Computed properties of ZrVSe4 (C2/m)

ZrVSe4 was modelled from ZrTiSe4 (C2/m) by replacing Ti by V.

Structure relaxed by r2SCAN+rVV10 in our DFT code. Also run on that structure: r2SCAN-L (VASP) and optB86b-vdW (VASP). Relaxed separately: rVV10 (our DFT code).

Computing times, on virtual CPUs of a shared AMD EPYC server
Method | k-points | One run
r2SCAN+rVV10 (our DFT code) | 11×7×11 | 2.6 min on 2 CPUs
rVV10 (our DFT code) | 11×7×11 | 94 s on 2 CPUs
optB86b-vdW (VASP) | 11×7×11 | not given
r2SCAN (our DFT code) | 11×7×11 | 2.3 min on 2 CPUs
r2SCAN-L (VASP) | 11×7×11 | not given
HSE06 (our DFT code) | 10×7×10 | 2 min on 16 CPUs
HISS (our DFT code) | 6×4×6 | 91 s on 6 CPUs
PBEsol+DMFT (w2dynamics) | 10×6×10 | not given
One run is the wall time to compute the 6-atom cell from scratch, at fixed geometry with those k-points, plus any analysis of its bands, orbitals and charges, which differs between methods. DMFT's k-points and times are for primitive cells, which can have fewer atoms, and one run covers its bands and all the iterations of its loop.

r2SCAN+rVV10 tends to overstate a metal's moments. r2SCAN-L is an orbital-free form of r2SCAN, which takes the density's Laplacian in place of the kinetic energy density. The density of states is a broadened average over interpolated bands, and can be 20% or more from the value at the Fermi level itself. Bulk ZrVSe4 was computed with parallel spins. At its relaxed geometry under rVV10, the lower of two antiparallel starts ends within 15 meV per magnetic atom, so the true order is left open.

{"space_group": "C2/m (No. 12)", "abc_angstrom": [13.743, 3.616, 6.254], "angles": [90, 116.88, 90], "sites": [["V", "2d", 0, 0.5, 0.5], ["Se", "4i", 0.1241, 0, 0.7735], ["Se", "4i", 0.6298, 0, 0.3075], ["Zr", "2a", 0, 0, 0]]}

At 0 K, r2SCAN+rVV10 finds no imaginary vibration at the zone centre.

Property | Method and value
Formation energy (eV/atom) | r2SCAN+rVV10 gives −1.155, rVV10 gives −0.921
Spin moment per atom (μB) | r2SCAN+rVV10 gives 0.19, rVV10 gives 0.18, r2SCAN-L gives 0.18, optB86b-vdW gives 0.18
Volume per atom (Å³) | r2SCAN+rVV10 gives 23.10, rVV10 gives 23.53
Bulk modulus (GPa) | rVV10 gives 38
Density of states at E_F (states/eV per atom) | r2SCAN+rVV10 gives 0.34, rVV10 gives 0.56, r2SCAN-L gives 0.43, optB86b-vdW gives 0.60
Shear modulus (GPa) | rVV10 gives 21
Highest phonon at Γ (cm⁻¹) | r2SCAN+rVV10 gives 261, rVV10 gives 249

It has no band gap in r2SCAN+rVV10, and the states at the Fermi level are mainly Se p and V d. It has none in HSE06 either. Dynamical mean-field theory (PBEsol+DMFT in w2dynamics; U = 4.9 eV and J = 0.64 eV on V d; a static U of 3 eV on Se p) describes the paramagnet at 600 K. Such results depend on U and J, and some true Mott insulators stay metals. The paramagnet is a metal whose quasiparticles are damped, so its mass enhancement is rough. It has a mass enhancement of 1.9 and unscreened d moments of up to 1.1 μB.